Relaxed structures: MgIrRhAl

Films of MgIrRhAl with (110) faces were cut to different thicknesses. Each has the bulk's composition, and bare surfaces. The in-plane lattice was held at the bulk's, and all atoms relaxed.

MgIrRhAl (F-43m), relaxed in vdW-DF2 (VASP):
{"group": "F-43m", "cell": {"a": 6.218}, "sites": [["Al", "4b", 0, 0, 0.5], ["Ir", "4d", 0.25, 0.25, 0.75], ["Mg", "4a", 0, 0, 0], ["Rh", "4c", 0.25, 0.25, 0.25]]}

The (110) surface of MgIrRhAl (F-43m), 4.3 Å film, relaxed in r2SCAN (our DFT code):
8
Lattice="6.0505 0 0 0 4.2784 0 0 0 15.135" pbc="T T F"
Mg 2.988 2.139 6.114
Rh 4.671 0 6.586
Al 0.037 2.139 6.604
Ir 1.38 0 6.684
Al 3.062 0 8.531
Rh 1.645 2.139 8.549
Ir 4.405 2.139 8.451
Mg 6.014 0 9.021

The (110) surface of MgIrRhAl (F-43m), 4.3 Å film, relaxed in PBEsol (VASP):
8
Lattice="6.0408 0 0 0 4.2715 0 0 0 15.135" pbc="T T F"
Mg 2.987 2.136 6.086
Rh 4.668 0 6.619
Al 0.032 2.136 6.57
Ir 1.374 0 6.702
Ir 4.395 2.136 8.433
Rh 1.647 2.136 8.516
Al 3.053 0 8.565
Mg 6.007 0 9.049

The (110) surface of MgIrRhAl (F-43m), 4.3 Å film, relaxed in vdW-DF2 (VASP):
8
Lattice="6.2176 0 0 0 4.3965 0 0 0 15.135" pbc="T T F"
Mg 3.071 2.198 6.101
Rh 4.782 0 6.519
Ir 1.43 0 6.642
Al 0.043 2.198 6.585
Ir 4.539 2.198 8.493
Al 3.152 0 8.55
Rh 1.674 2.198 8.616
Mg 6.18 0 9.034

The (110) surface of MgIrRhAl (F-43m), 6.4 Å film, relaxed in r2SCAN (our DFT code):
12
Lattice="6.0505 0 0 0 4.2784 0 0 0 17.27" pbc="T T F"
Mg 3.028 2.139 6.223
Ir 1.472 0 6.608
Rh 4.579 0 6.574
Al 0.011 2.139 6.601
Al 3.024 0 8.635
Mg 6.027 0 8.635
Rh 1.576 2.139 8.635
Ir 4.47 2.139 8.635
Ir 1.472 0 10.662
Rh 4.579 0 10.696
Al 0.011 2.139 10.669
Mg 3.028 2.139 11.047

The (110) surface of MgIrRhAl (F-43m), 6.4 Å film, relaxed in PBEsol (VASP):
12
Lattice="6.0408 0 0 0 4.2715 0 0 0 17.27" pbc="T T F"
Mg 3.024 2.136 6.195
Ir 1.471 0 6.61
Rh 4.571 0 6.582
Al 0.009 2.136 6.601
Al 3.018 0 8.635
Mg 6.02 0 8.635
Rh 1.581 2.136 8.635
Ir 4.454 2.136 8.635
Ir 1.471 0 10.66
Rh 4.571 0 10.688
Al 0.009 2.136 10.669
Mg 3.024 2.136 11.075

The (110) surface of MgIrRhAl (F-43m), 6.4 Å film, relaxed in vdW-DF2 (VASP):
12
Lattice="6.2176 0 0 0 4.3965 0 0 0 17.27" pbc="T T F"
Mg 3.114 2.198 6.142
Ir 1.518 0 6.547
Rh 4.701 0 6.504
Al 0.009 2.198 6.529
Al 3.106 0 8.635
Mg 6.192 0 8.635
Rh 1.617 2.198 8.635
Ir 4.594 2.198 8.635
Ir 1.518 0 10.723
Al 0.009 2.198 10.741
Rh 4.701 0 10.766
Mg 3.114 2.198 11.128

The (110) surface of MgIrRhAl (F-43m), 8.5 Å film, relaxed in r2SCAN (our DFT code):
16
Lattice="6.0505 0 0 0 4.2784 0 0 0 19.405" pbc="T T F"
Mg 3.024 2.139 6.243
Ir 1.463 0 6.604
Rh 4.592 0 6.573
Al 0.023 2.139 6.579
Al 3.02 0 8.63
Rh 1.533 2.139 8.636
Ir 4.507 2.139 8.612
Mg 6.042 0 8.681
Mg 3.016 2.139 10.724
Ir 1.481 0 10.793
Rh 4.558 0 10.769
Al 6.045 2.139 10.775
Al 3.048 0 12.826
Rh 1.566 2.139 12.832
Ir 4.489 2.139 12.801
Mg 6.049 0 13.162

The (110) surface of MgIrRhAl (F-43m), 8.5 Å film, relaxed in PBEsol (VASP):
16
Lattice="6.0408 0 0 0 4.2715 0 0 0 19.405" pbc="T T F"
Mg 3.02 2.136 6.206
Ir 1.462 0 6.614
Rh 4.585 0 6.59
Al 0.022 2.136 6.567
Al 3.013 0 8.645
Rh 1.535 2.136 8.627
Ir 4.493 2.136 8.601
Mg 6.033 0 8.691
Mg 3.012 2.136 10.714
Ir 1.473 0 10.804
Rh 4.555 0 10.778
Al 6.034 2.136 10.76
Al 3.043 0 12.838
Rh 1.565 2.136 12.815
Ir 4.482 2.136 12.791
Mg 6.04 0 13.199

The (110) surface of MgIrRhAl (F-43m), 8.5 Å film, relaxed in vdW-DF2 (VASP):
16
Lattice="6.2176 0 0 0 4.3965 0 0 0 19.405" pbc="T T F"
Mg 3.11 2.198 6.126
Ir 1.514 0 6.514
Rh 4.712 0 6.474
Al 0.026 2.198 6.475
Al 3.101 0 8.595
Mg 6.207 0 8.643
Rh 1.573 2.198 8.617
Ir 4.626 2.198 8.584
Ir 1.518 0 10.821
Rh 4.682 0 10.788
Mg 3.098 2.198 10.762
Al 6.21 2.198 10.81
Al 3.135 0 12.93
Rh 1.604 2.198 12.931
Ir 4.623 2.198 12.891
Mg 0.001 0 13.279

The (110) surface of MgIrRhAl (F-43m), 10.7 Å film, relaxed in r2SCAN (our DFT code):
20
Lattice="6.0505 0 0 0 4.2784 0 0 0 21.54" pbc="T T F"
Mg 3.022 2.139 6.245
Ir 1.456 0 6.601
Rh 4.597 0 6.569
Al 0.024 2.139 6.588
Al 3.023 0 8.602
Rh 1.538 2.139 8.645
Ir 4.506 2.139 8.617
Mg 6.04 0 8.691
Ir 1.53 0 10.77
Rh 4.514 0 10.77
Mg 3.031 2.139 10.77
Al 6.042 2.139 10.77
Mg 6.04 0 12.849
Al 3.023 0 12.938
Rh 1.538 2.139 12.895
Ir 4.506 2.139 12.923
Ir 1.456 0 14.939
Rh 4.597 0 14.971
Al 0.024 2.139 14.952
Mg 3.022 2.139 15.295

The (110) surface of MgIrRhAl (F-43m), 10.7 Å film, relaxed in PBEsol (VASP):
20
Lattice="6.0408 0 0 0 4.2715 0 0 0 21.54" pbc="T T F"
Mg 3.018 2.136 6.221
Ir 1.453 0 6.609
Rh 4.591 0 6.584
Al 0.022 2.136 6.584
Al 3.018 0 8.609
Rh 1.539 2.136 8.642
Ir 4.494 2.136 8.616
Mg 6.031 0 8.699
Ir 1.529 0 10.77
Rh 4.506 0 10.77
Mg 3.026 2.136 10.77
Al 6.032 2.136 10.77
Mg 6.031 0 12.841
Al 3.018 0 12.931
Rh 1.539 2.136 12.898
Ir 4.494 2.136 12.924
Ir 1.453 0 14.931
Rh 4.591 0 14.956
Al 0.022 2.136 14.956
Mg 3.018 2.136 15.319

The (110) surface of MgIrRhAl (F-43m), 10.7 Å film, relaxed in vdW-DF2 (VASP):
20
Lattice="6.2176 0 0 0 4.3965 0 0 0 21.54" pbc="T T F"
Mg 3.108 2.198 6.106
Rh 4.719 0 6.44
Ir 1.504 0 6.48
Al 0.027 2.198 6.456
Al 3.106 0 8.535
Mg 6.205 0 8.627
Rh 1.578 2.198 8.593
Ir 4.629 2.198 8.56
Ir 1.569 0 10.77
Rh 4.641 0 10.77
Mg 3.115 2.198 10.77
Al 6.207 2.198 10.77
Mg 6.205 0 12.913
Rh 1.578 2.198 12.947
Al 3.106 0 13.006
Ir 4.629 2.198 12.98
Ir 1.504 0 15.06
Rh 4.719 0 15.1
Al 0.027 2.198 15.084
Mg 3.108 2.198 15.434
